Crystal record: Sc2PtCu2 (I4/mmm)

Sc2PtCu2 was modelled from Sc2PdCu2 (I4/mmm) by replacing Pd by Pt.

The geometry is from r2SCAN (our DFT code, 500 eV cutoff) under symmetry constraints. Values from PBEsol (our DFT code) and the machine-learned potential PET-MAD-S 1.6 follow a separate relaxation.

Computing times, on virtual CPUs of a shared Intel Xeon server
Method | k-points | One run
r2SCAN (our DFT code) | 12×12×12 | 2.2 min on 1 CPU
r2SCAN (VASP) | 12×12×12 | not given
PBEsol (our DFT code) | 12×12×12 | 2.1 min on 1 CPU
r2SCAN+SOC (our DFT code) | 12×12×12 | 3.9 min on 2 CPUs
HSE06 (our DFT code) | 10×10×10 | 2 min on 8 CPUs
HISS (our DFT code) | 10×10×10 | 2.8 min on 8 CPUs
PET-MAD-S 1.6 | n/a | 1.3 s on 1 CPU
One run is the wall time to compute the 5-atom cell from scratch, at fixed geometry with those k-points, plus any analysis of its bands, orbitals and charges, which differs between methods.

The density of states is a broadened average over interpolated bands, and can be 20% or more from the value at the Fermi level itself.

The crystal is tetragonal (I4/mmm). Its primitive cell in extended XYZ format, in Å:
5
Lattice="0 -3.321 0 -3.321 0 0 1.6605 -1.6605 -7.2575" pbc="T T T"
Sc -1.66 -1.66 -1.566
Sc 0 -3.321 -5.692
Cu -1.66 -1.66 -4.224
Cu 0 -3.321 -3.033
Pt 0 0 0

At 0 K, PBEsol finds no imaginary vibration at the zone centre.

Method | Formation energy (eV/atom) | Volume per atom (Å³) | Bulk modulus (GPa) | Density of states at E_F (states/eV per atom)
r2SCAN | −0.693 | 16.01 | n/a | 0.36
PBEsol | −0.645 | 15.67 | n/a | 0.38
PET-MAD-S 1.6 | −0.701 | 15.98 | 113 | n/a

It has no band gap in r2SCAN. It has none in HSE06 or HISS either.